Relaxed structures: SrCl2

In SrCl2, a fraction x of the Sr atoms was replaced by Ca. Every composition used one cell of 12 atoms with 4 of these sites, and the atoms and the lattice relaxed.

SrCl2 (Fm-3m), relaxed in r2SCAN (VASP):
{"group": "Fm-3m", "cell": {"a": 6.993}, "sites": [["Cl", "8c", 0.25, 0.25, 0.25], ["Sr", "4a", 0, 0, 0]]}

SrCl2 (Fm-3m), relaxed in rVV10 (Quantum ESPRESSO):
{"group": "Fm-3m", "cell": {"a": 6.981}, "sites": [["Cl", "8c", 0.25, 0.25, 0.25], ["Sr", "4a", 0, 0, 0]]}

SrCl2 (Fm-3m), relaxed in mBEEF (VASP):
{"group": "Fm-3m", "cell": {"a": 7.067}, "sites": [["Cl", "8c", 0.25, 0.25, 0.25], ["Sr", "4a", 0, 0, 0]]}

SrCl2 (Fm-3m), relaxed in TPSS (VASP):
{"group": "Fm-3m", "cell": {"a": 7.024}, "sites": [["Cl", "8c", 0.25, 0.25, 0.25], ["Sr", "4a", 0, 0, 0]]}

Sr3CaCl8 (Pm-3m), relaxed in PBEsol (VASP):
{"group": "Pm-3m", "cell": {"a": 6.845}, "sites": [["Ca", "1a", 0, 0, 0], ["Cl", "8g", 0.2456, 0.2456, 0.2456], ["Sr", "3c", 0, 0.5, 0.5]]}

Sr3CaCl8 (Pm-3m), relaxed in rVV10 (Quantum ESPRESSO):
{"group": "Pm-3m", "cell": {"a": 6.911}, "sites": [["Ca", "1a", 0, 0, 0], ["Cl", "8g", 0.2456, 0.2456, 0.2456], ["Sr", "3c", 0, 0.5, 0.5]]}

Sr3CaCl8 (Pm-3m), relaxed in mBEEF (VASP):
{"group": "Pm-3m", "cell": {"a": 6.997}, "sites": [["Ca", "1a", 0, 0, 0], ["Cl", "8g", 0.2457, 0.2457, 0.2457], ["Sr", "3c", 0, 0.5, 0.5]]}

Sr3CaCl8 (Pm-3m), relaxed in TPSS (VASP):
{"group": "Pm-3m", "cell": {"a": 6.952}, "sites": [["Ca", "1a", 0, 0, 0], ["Cl", "8g", 0.2458, 0.2458, 0.2458], ["Sr", "3c", 0, 0.5, 0.5]]}

SrCaCl4 (P4/mmm), relaxed in r2SCAN (VASP):
{"group": "P4/mmm", "cell": {"a": 4.838, "c": 6.869}, "sites": [["Ca", "1a", 0, 0, 0], ["Cl", "4i", 0, 0.5, 0.2416], ["Sr", "1d", 0.5, 0.5, 0.5]]}

SrCaCl4 (P4/mmm), relaxed in PBEsol (VASP):
{"group": "P4/mmm", "cell": {"a": 4.784, "c": 6.793}, "sites": [["Ca", "1a", 0, 0, 0], ["Cl", "4i", 0, 0.5, 0.2414], ["Sr", "1d", 0.5, 0.5, 0.5]]}

SrCaCl4 (P4/mmm), relaxed in rVV10 (Quantum ESPRESSO):
{"group": "P4/mmm", "cell": {"a": 4.83, "c": 6.861}, "sites": [["Ca", "1a", 0, 0, 0], ["Cl", "4i", 0, 0.5, 0.2414], ["Sr", "1d", 0.5, 0.5, 0.5]]}

SrCaCl4 (P4/mmm), relaxed in mBEEF (VASP):
{"group": "P4/mmm", "cell": {"a": 4.893, "c": 6.946}, "sites": [["Ca", "1a", 0, 0, 0], ["Cl", "4i", 0, 0.5, 0.2416], ["Sr", "1d", 0.5, 0.5, 0.5]]}

SrCa3Cl8 (Pm-3m), unstable to distortion according to a learned potential, relaxed in PBEsol (VASP):
{"group": "Pm-3m", "cell": {"a": 6.703}, "sites": [["Ca", "3d", 0, 0, 0.5], ["Cl", "8g", 0.2458, 0.2458, 0.2458], ["Sr", "1b", 0.5, 0.5, 0.5]]}

SrCa3Cl8 (Pm-3m), unstable to distortion according to a learned potential, relaxed in rVV10 (Quantum ESPRESSO):
{"group": "Pm-3m", "cell": {"a": 6.769}, "sites": [["Ca", "3d", 0, 0, 0.5], ["Cl", "8g", 0.2458, 0.2458, 0.2458], ["Sr", "1b", 0.5, 0.5, 0.5]]}

SrCa3Cl8 (Pm-3m), unstable to distortion according to a learned potential, relaxed in mBEEF (VASP):
{"group": "Pm-3m", "cell": {"a": 6.853}, "sites": [["Ca", "3d", 0, 0, 0.5], ["Cl", "8g", 0.246, 0.246, 0.246], ["Sr", "1b", 0.5, 0.5, 0.5]]}

CaCl2 (Fm-3m), relaxed in r2SCAN (VASP):
{"group": "Fm-3m", "cell": {"a": 6.702}, "sites": [["Ca", "4a", 0, 0, 0], ["Cl", "8c", 0.25, 0.25, 0.25]]}

CaCl2 (Fm-3m), relaxed in rVV10 (Quantum ESPRESSO):
{"group": "Fm-3m", "cell": {"a": 6.694}, "sites": [["Ca", "4a", 0, 0, 0], ["Cl", "8c", 0.25, 0.25, 0.25]]}

CaCl2 (Fm-3m), relaxed in mBEEF (VASP):
{"group": "Fm-3m", "cell": {"a": 6.77}, "sites": [["Ca", "4a", 0, 0, 0], ["Cl", "8c", 0.25, 0.25, 0.25]]}
